Relaxed structures: AlAsSe3

In AlAsSe3, one Se atom in 18 (next to 2 Al and 1 As) was replaced by Te or I. All runs used one cell of 30 atoms, in which the atoms and the lattice relaxed.

AlAsSe3 (C2/m), relaxed in r2SCAN+D3(BJ):
{"group": "C2/m", "cell": {"a": 17.156, "b": 3.516, "c": 10.078, "beta": 119.7}, "sites": [["Al", "4i", 0.1635, 0, 0.4056], ["As", "4i", 0.0525, 0.5, 0.7488], ["Se", "4i", 0.0752, 0.5, 0.2071], ["Se", "4i", 0.1407, 0, 0.9232], ["Se", "4i", 0.1983, 0.5, 0.6045]]}

AlAsSe3 (C2/m), relaxed in r2SCAN+D3(BJ)-ATM:
{"group": "C2/m", "cell": {"a": 17.222, "b": 3.519, "c": 10.147, "beta": 119.81}, "sites": [["Al", "4i", 0.1637, 0, 0.4059], ["As", "4i", 0.0522, 0.5, 0.7488], ["Se", "4i", 0.0753, 0.5, 0.2082], ["Se", "4i", 0.14, 0, 0.9224], ["Se", "4i", 0.1984, 0.5, 0.6036]]}

Te substituting for Se (next to 2 Al and 1 As) in AlAsSe3 (C2/m), 1 in 18, relaxed in r2SCAN+D3(BJ) (doubtful):
30
Lattice="8.5445 -5.3003 0.4009 8.5445 5.3003 0.4009 -5.4217 0 8.6762" pbc="T T T"
Se 5.69 -1.768 1.022
Se 5.69 1.768 1.022
Se 14.273 0 1.378
Se 8.729 -3.528 2.243
Se 8.729 3.528 2.243
Se 8.697 0 2.299
As 6.305 -3.548 2.543
As 6.305 3.548 2.543
As 6.263 0 2.572
Al 0.609 0 3.608
Se 3.03 0 3.734
Al 9.136 -1.762 4.035
Al 9.136 1.762 4.035
Se 11.56 -1.763 4.073
Se 11.56 1.763 4.073
Se 0.071 -1.774 5.314
Se 0.071 1.774 5.314
Al 2.5 -1.812 5.4
Al 2.5 1.812 5.4
Se 8.673 0 5.774
Al 11.09 0 5.795
As 5.403 -3.527 6.942
As 5.403 3.527 6.942
As 5.421 0 7
Se 2.966 -3.564 7.169
Se 2.966 3.564 7.169
Te 2.823 0 7.388
Se -2.594 0 8.091
Se 6.001 -1.797 8.524
Se 6.001 1.797 8.524

Te substituting for Se (next to 2 Al and 1 As) in AlAsSe3 (C2/m), 1 in 18, relaxed in rVV10:
30
Lattice="8.3922 -5.4124 0.3898 8.3922 5.4124 0.3898 -5.3454 0 8.8702" pbc="T T T"
Se 5.501 -1.803 0.941
Se 5.501 1.803 0.941
Se 13.941 0 1.276
Se 8.635 -3.602 2.205
Se 8.635 3.602 2.205
Se 8.6 0 2.266
As 6.135 -3.626 2.499
As 6.086 0 2.539
As 6.135 3.626 2.499
Al 0.605 0 3.604
Se 3.049 0 3.892
Al 8.977 -1.801 4.027
Al 8.977 1.801 4.027
Se 11.432 -1.798 4.226
Se 11.432 1.798 4.226
Se -0.022 -1.812 5.327
Se -0.022 1.812 5.327
Al 2.435 -1.854 5.571
Al 2.435 1.854 5.571
Se 8.425 0 5.784
Al 10.871 0 5.966
As 5.345 -3.603 7.168
As 5.368 0 7.21
As 5.345 3.603 7.168
Se 2.831 -3.639 7.376
Se 2.831 3.639 7.376
Te 2.693 0 7.577
Se -2.493 0 8.376
Se 5.949 -1.828 8.788
Se 5.949 1.828 8.788

Te substituting for Se (next to 2 Al and 1 As) in AlAsSe3 (C2/m), 1 in 18, relaxed in r2SCAN+D3(BJ)-ATM:
30
Lattice="8.5655 -5.3053 0.3857 8.5655 5.3053 0.3857 -5.4538 0 8.7482" pbc="T T T"
Se 5.709 -1.77 1.024
Se 5.709 1.77 1.024
Se 14.312 0 1.367
Se 8.748 -3.532 2.249
Se 8.748 3.532 2.249
Se 8.716 0 2.302
As 6.323 -3.551 2.546
As 6.323 3.551 2.546
As 6.281 0 2.573
Al 0.607 0 3.633
Se 3.028 0 3.774
Al 9.155 -1.764 4.042
Al 9.155 1.764 4.042
Se 11.578 -1.766 4.092
Se 11.578 1.766 4.092
Se 0.062 -1.777 5.336
Se 0.062 1.777 5.336
Al 2.49 -1.814 5.436
Al 2.49 1.814 5.436
Se 8.686 0 5.78
Al 11.103 0 5.811
As 5.397 -3.53 6.979
As 5.41 0 7.041
As 5.397 3.53 6.979
Se 2.959 -3.569 7.203
Se 2.959 3.569 7.203
Te 2.811 0 7.43
Se -2.622 0 8.143
Se 5.993 -1.799 8.562
Se 5.993 1.799 8.562

I substituting for Se (next to 2 Al and 1 As) in AlAsSe3 (C2/m), 1 in 18, relaxed in r2SCAN+D3(BJ):
30
Lattice="8.4709 -5.3074 0.3641 8.4709 5.3074 0.3641 -5.433 0 8.9482" pbc="T T T"
Se 5.577 -1.773 1.155
Se 5.577 1.773 1.155
Se 14.115 0 1.41
Se 8.715 -3.55 2.19
Se 8.715 3.55 2.19
Se 8.648 0 2.264
As 6.28 -3.573 2.601
As 6.28 3.573 2.601
As 6.224 0 2.668
Al 0.611 0 3.635
Al 9.081 -1.787 3.968
Al 9.081 1.787 3.968
Se 3.024 0 4.079
Se 11.482 -1.78 4.211
Se 11.482 1.78 4.211
Se -0.065 -1.806 5.271
Se -0.065 1.806 5.271
Al 2.339 -1.838 5.596
Al 2.339 1.838 5.596
Se 8.56 0 5.705
Al 10.967 0 5.901
As 5.266 -3.496 7.133
As 5.266 3.496 7.133
As 6.011 0 7.195
Se 2.81 -3.545 7.339
Se 2.81 3.545 7.339
I 2.367 0 7.631
Se -2.687 0 8.267
Se 5.911 -1.799 8.732
Se 5.911 1.799 8.732

I substituting for Se (next to 2 Al and 1 As) in AlAsSe3 (C2/m), 1 in 18, relaxed in rVV10 (doubtful: it relaxed to a cell whose proportions differ from the given one's by over 8%):
30
Lattice="8.0086 -5.4622 0.4223 8.0086 5.4622 0.4223 -5.0891 0 9.2756" pbc="T T T"
Se 5.166 -1.802 1.25
Se 5.166 1.802 1.25
Se 13.33 0 1.414
Se 8.468 -3.658 2.254
Se 8.468 3.658 2.254
Se 8.354 0 2.399
As 5.909 -3.734 2.626
As 5.909 3.734 2.626
As 5.801 0 2.792
Al 0.674 0 3.661
Al 8.675 -1.89 4.047
Al 8.675 1.89 4.047
Se 3.024 0 4.497
Se 11.022 -1.794 4.703
Se 11.022 1.794 4.703
Se 7.826 -3.617 5.707
Se 7.826 3.617 5.707
Se 7.879 0 5.831
Al 2.179 -1.912 5.953
Al 2.179 1.912 5.953
Al 10.279 0 6.419
As 5.637 0 7.419
As 5.059 -3.639 7.477
As 5.059 3.639 7.477
Se 2.502 -3.628 7.773
Se 2.502 3.628 7.773
I 2.126 0 8.012
Se -2.394 0 8.601
Se 5.808 -1.832 9.011
Se 5.808 1.832 9.011

I substituting for Se (next to 2 Al and 1 As) in AlAsSe3 (C2/m), 1 in 18, relaxed in r2SCAN+D3(BJ)-ATM:
30
Lattice="8.5089 -5.3097 0.3406 8.5089 5.3097 0.3406 -5.4861 0 9.0356" pbc="T T T"
Se 5.608 -1.772 1.151
Se 5.608 1.772 1.151
Se 14.185 0 1.383
Se 8.747 -3.552 2.19
Se 8.747 3.552 2.19
Se 8.679 0 2.263
As 6.312 -3.574 2.597
As 6.312 3.574 2.597
As 6.255 0 2.666
Al 0.605 0 3.664
Al 9.117 -1.788 3.971
Al 9.117 1.788 3.971
Se 3.018 0 4.121
Se 11.515 -1.783 4.223
Se 11.515 1.783 4.223
Se -0.077 -1.808 5.295
Se -0.077 1.808 5.295
Al 2.326 -1.837 5.636
Al 2.326 1.837 5.636
Se 8.59 0 5.705
Al 10.995 0 5.907
As 5.259 -3.496 7.177
As 6.037 0 7.242
As 5.259 3.496 7.177
Se 2.802 -3.547 7.374
Se 2.802 3.547 7.374
I 2.342 0 7.676
Se -2.743 0 8.337
Se 5.899 -1.8 8.779
Se 5.899 1.8 8.779
